Relaxed structures: Ac3H3I2ClBr3

In Ac3H3I2ClBr3, every Ac atom was replaced by Y, La or Lu. Each began in the structure of Ac3H3I2ClBr3, and the atoms and the lattice relaxed within its symmetry.

Ac3H3I2ClBr3 (Cm), relaxed in r2SCAN+D3(BJ):
{"group": "Cm", "cell": {"a": 7.454, "b": 12.908, "c": 7.827, "beta": 108.23}, "sites": [["Ac", "2a", 0.3339, 0, 0.0139], ["Ac", "4b", 0.34, 0.3353, 0.0139], ["Br", "2a", 0.0914, 0, 0.2843], ["Br", "4b", 0.092, 0.3341, 0.2768], ["Cl", "2a", 0.4268, 0.5, 0.7765], ["H", "2a", 0.1679, 0.5, 0.0114], ["H", "4b", 0.1723, 0.1679, 0.0131], ["I", "4b", 0.4041, 0.1668, 0.7081]]}

Ac3H3I2ClBr3 (Cm), relaxed in rVV10:
{"group": "Cm", "cell": {"a": 7.496, "b": 12.979, "c": 7.722, "beta": 108.62}, "sites": [["Ac", "2a", 0.3338, 0, 0.0139], ["Ac", "4b", 0.34, 0.3353, 0.0138], ["Br", "2a", 0.093, 0, 0.2927], ["Br", "4b", 0.0954, 0.3347, 0.2851], ["Cl", "2a", 0.4242, 0.5, 0.7687], ["H", "2a", 0.1674, 0.5, 0.0106], ["H", "4b", 0.1726, 0.168, 0.0136], ["I", "4b", 0.4012, 0.1669, 0.6997]]}

Ac3H3I2ClBr3 (Cm), relaxed in HSE06+D3(BJ):
{"group": "Cm", "cell": {"a": 7.376, "b": 12.771, "c": 7.551, "beta": 108.74}, "sites": [["Ac", "2a", 0.3337, 0, 0.0141], ["Ac", "4b", 0.3401, 0.3353, 0.014], ["Br", "2a", 0.0925, 0, 0.2924], ["Br", "4b", 0.0955, 0.3349, 0.2848], ["Cl", "2a", 0.4235, 0.5, 0.7669], ["H", "2a", 0.1671, 0.5, 0.0101], ["H", "4b", 0.1726, 0.168, 0.0135], ["I", "4b", 0.4017, 0.1669, 0.701]]}

Y3H3I2ClBr3 (Cm), relaxed in rVV10:
{"group": "Cm", "cell": {"a": 6.725, "b": 11.646, "c": 7.634, "beta": 106.86}, "sites": [["Br", "2a", 0.0903, 0, 0.2808], ["Br", "4b", 0.0918, 0.3343, 0.2755], ["Cl", "2a", 0.4272, 0.5, 0.7784], ["H", "2a", 0.1666, 0.5, 0.0104], ["H", "4b", 0.1724, 0.1684, 0.0119], ["I", "4b", 0.4055, 0.1668, 0.7128], ["Y", "2a", 0.3333, 0, 0.0134], ["Y", "4b", 0.34, 0.3355, 0.0133]]}

Y3H3I2ClBr3 (Cm), relaxed in HSE06+D3(BJ):
{"group": "Cm", "cell": {"a": 6.598, "b": 11.425, "c": 7.45, "beta": 106.95}, "sites": [["Br", "2a", 0.0901, 0, 0.2813], ["Br", "4b", 0.0921, 0.3344, 0.2761], ["Cl", "2a", 0.4264, 0.5, 0.7757], ["H", "2a", 0.1667, 0.5, 0.01], ["H", "4b", 0.1722, 0.1683, 0.0118], ["I", "4b", 0.4057, 0.1668, 0.7133], ["Y", "2a", 0.3333, 0, 0.0135], ["Y", "4b", 0.34, 0.3355, 0.0135]]}

La3H3I2ClBr3 (Cm), relaxed in rVV10:
{"group": "Cm", "cell": {"a": 7.194, "b": 12.458, "c": 7.667, "beta": 107.95}, "sites": [["Br", "2a", 0.092, 0, 0.2885], ["Br", "4b", 0.0937, 0.3344, 0.2811], ["Cl", "2a", 0.4253, 0.5, 0.7718], ["H", "2a", 0.1669, 0.5, 0.0103], ["H", "4b", 0.1724, 0.1682, 0.0125], ["I", "4b", 0.4033, 0.1669, 0.7055], ["La", "2a", 0.3336, 0, 0.0138], ["La", "4b", 0.3401, 0.3354, 0.0137]]}

La3H3I2ClBr3 (Cm), relaxed in HSE06+D3(BJ):
{"group": "Cm", "cell": {"a": 7.059, "b": 12.223, "c": 7.471, "beta": 108.1}, "sites": [["Br", "2a", 0.0918, 0, 0.2895], ["Br", "4b", 0.0945, 0.3348, 0.2824], ["Cl", "2a", 0.424, 0.5, 0.7684], ["H", "2a", 0.1667, 0.5, 0.0097], ["H", "4b", 0.1724, 0.1682, 0.0124], ["I", "4b", 0.4033, 0.1669, 0.7056], ["La", "2a", 0.3335, 0, 0.014], ["La", "4b", 0.3402, 0.3354, 0.0139]]}

Lu3H3I2ClBr3 (Cm), relaxed in rVV10:
{"group": "Cm", "cell": {"a": 6.575, "b": 11.387, "c": 7.615, "beta": 106.54}, "sites": [["Br", "2a", 0.0897, 0, 0.2782], ["Br", "4b", 0.0912, 0.3342, 0.2737], ["Cl", "2a", 0.4278, 0.5, 0.7803], ["H", "2a", 0.1666, 0.5, 0.0104], ["H", "4b", 0.1724, 0.1684, 0.0119], ["I", "4b", 0.4062, 0.1668, 0.7153], ["Lu", "2a", 0.3334, 0, 0.0132], ["Lu", "4b", 0.3398, 0.3354, 0.0131]]}

Lu3H3I2ClBr3 (Cm), relaxed in HSE06+D3(BJ):
{"group": "Cm", "cell": {"a": 6.464, "b": 11.193, "c": 7.432, "beta": 106.64}, "sites": [["Br", "2a", 0.0897, 0, 0.2792], ["Br", "4b", 0.0916, 0.3344, 0.2747], ["Cl", "2a", 0.4269, 0.5, 0.7774], ["H", "2a", 0.1668, 0.5, 0.0101], ["H", "4b", 0.1722, 0.1682, 0.0118], ["I", "4b", 0.4062, 0.1668, 0.7152], ["Lu", "2a", 0.3334, 0, 0.0133], ["Lu", "4b", 0.3399, 0.3354, 0.0133]]}

Y3H3I2ClBr3 (Cm), held on the lattice of Ac3H3I2ClBr3, relaxed in r2SCAN+D3(BJ):
{"group": "Cm", "cell": {"a": 7.454, "b": 12.908, "c": 7.828, "beta": 108.24}, "sites": [["Br", "2a", 0.0891, 0, 0.2747], ["Br", "4b", 0.0787, 0.3339, 0.2376], ["Cl", "2a", 0.4296, 0.5, 0.7841], ["H", "2a", 0.2142, 0.5, 0.0139], ["H", "4b", 0.1503, 0.1453, 0.0154], ["I", "4b", 0.4165, 0.1669, 0.746], ["Y", "2a", 0.3031, 0, 0.0135], ["Y", "4b", 0.3549, 0.3507, 0.0129]]}

Y3H3I2ClBr3 (Cm), held on the lattice of Ac3H3I2ClBr3, relaxed in rVV10:
{"group": "Cm", "cell": {"a": 7.496, "b": 12.979, "c": 7.723, "beta": 108.62}, "sites": [["Br", "2a", 0.0916, 0, 0.2834], ["Br", "4b", 0.0811, 0.334, 0.2447], ["Cl", "2a", 0.4275, 0.5, 0.7774], ["H", "2a", 0.2133, 0.5, 0.0138], ["H", "4b", 0.1509, 0.1456, 0.0158], ["I", "4b", 0.4138, 0.167, 0.7377], ["Y", "2a", 0.3041, 0, 0.0134], ["Y", "4b", 0.3543, 0.3503, 0.0128]]}

Y3H3I2ClBr3 (Cm), held on the lattice of Ac3H3I2ClBr3, relaxed in HSE06+D3(BJ):
{"group": "Cm", "cell": {"a": 7.376, "b": 12.771, "c": 7.552, "beta": 108.74}, "sites": [["Br", "2a", 0.0903, 0, 0.281], ["Br", "4b", 0.0822, 0.3343, 0.247], ["Cl", "2a", 0.4277, 0.5, 0.7776], ["H", "2a", 0.2075, 0.5, 0.0127], ["H", "4b", 0.1535, 0.1484, 0.0154], ["I", "4b", 0.4136, 0.1671, 0.7372], ["Y", "2a", 0.3066, 0, 0.0136], ["Y", "4b", 0.353, 0.349, 0.0129]]}
